Relaxed structures: CaMgC2O6

One point defect at a time was put into CaMgC2O6: C vacancy; Mg vacancy. The perfect cell has 40 atoms. Its lattice was held, and the atoms relaxed.

A neutral C vacancy in CaMgC2O6 (R-3), 40-atom cell, spin-polarized, relaxed in PBEsol (VASP):
{"group": "R3", "cell": {"a": 9.636, "c": 15.852}, "sites": [["C", "3a", 0, 0, 0.248], ["C", "9b", 0.0006, 0.4952, 0.2415], ["C", "9b", 0.1575, 0.3339, 0.0898], ["Ca", "3a", 0, 0, 0.0003], ["Ca", "9b", 0.1771, 0.8156, 0.3358], ["Mg", "3a", 0, 0, 0.4928], ["Mg", "9b", 0.1607, 0.823, 0.8393], ["O", "9b", 0.0151, 0.2077, 0.0889], ["O", "9b", 0.0161, 0.6323, 0.7572], ["O", "9b", 0.0374, 0.3513, 0.5774], ["O", "9b", 0.0467, 0.1297, 0.7513], ["O", "9b", 0.0479, 0.8573, 0.5716], ["O", "9b", 0.1359, 0.1332, 0.248], ["O", "9b", 0.1517, 0.6961, 0.5793], ["O", "9b", 0.1717, 0.474, 0.0871]]}

A neutral Mg vacancy in CaMgC2O6 (R-3), 40-atom cell, spin-polarized, relaxed in PBEsol (VASP):
{"group": "R-3", "cell": {"a": 9.636, "c": 15.852}, "sites": [["C", "6c", 0, 0, 0.2585], ["C", "18f", 0.0044, 0.5034, 0.2541], ["Ca", "3b", 0, 0, 0.5], ["Ca", "9d", 0, 0.5, 0.5], ["Mg", "9e", 0, 0.5, 0], ["O", "18f", 0.0136, 0.1404, 0.2578], ["O", "18f", 0.0201, 0.6449, 0.2555], ["O", "18f", 0.0243, 0.2012, 0.5916], ["O", "18f", 0.0467, 0.8452, 0.0881]]}
